Relaxed structures: Mo2Co

In Mo2Co, every Co atom was replaced by Al, Ru or Rh. Each began in the structure of Mo2Co, and the atoms and the lattice relaxed within its symmetry.

Mo2Co (Fm-3m), spin-polarized, not the ground state, unstable to distortion according to a learned potential, relaxed in PBE (VASP):
{"group": "Fm-3m", "cell": {"a": 5.734}, "sites": [["Co", "4a", 0, 0, 0], ["Mo", "8c", 0.25, 0.25, 0.25]]}

Mo2Ru (Fm-3m), unstable to distortion according to a learned potential, relaxed in PBE (VASP):
{"group": "Fm-3m", "cell": {"a": 5.975}, "sites": [["Mo", "8c", 0.25, 0.25, 0.25], ["Ru", "4a", 0, 0, 0]]}

Mo2Rh (Fm-3m), unstable to distortion according to a learned potential, relaxed in PBE (VASP):
{"group": "Fm-3m", "cell": {"a": 5.985}, "sites": [["Mo", "8c", 0.25, 0.25, 0.25], ["Rh", "4a", 0, 0, 0]]}

Mo2Ru (Fm-3m), held on the lattice of Mo2Co, relaxed in PBE (VASP):
{"group": "Fm-3m", "cell": {"a": 5.734}, "sites": [["Mo", "8c", 0.25, 0.25, 0.25], ["Ru", "4a", 0, 0, 0]]}
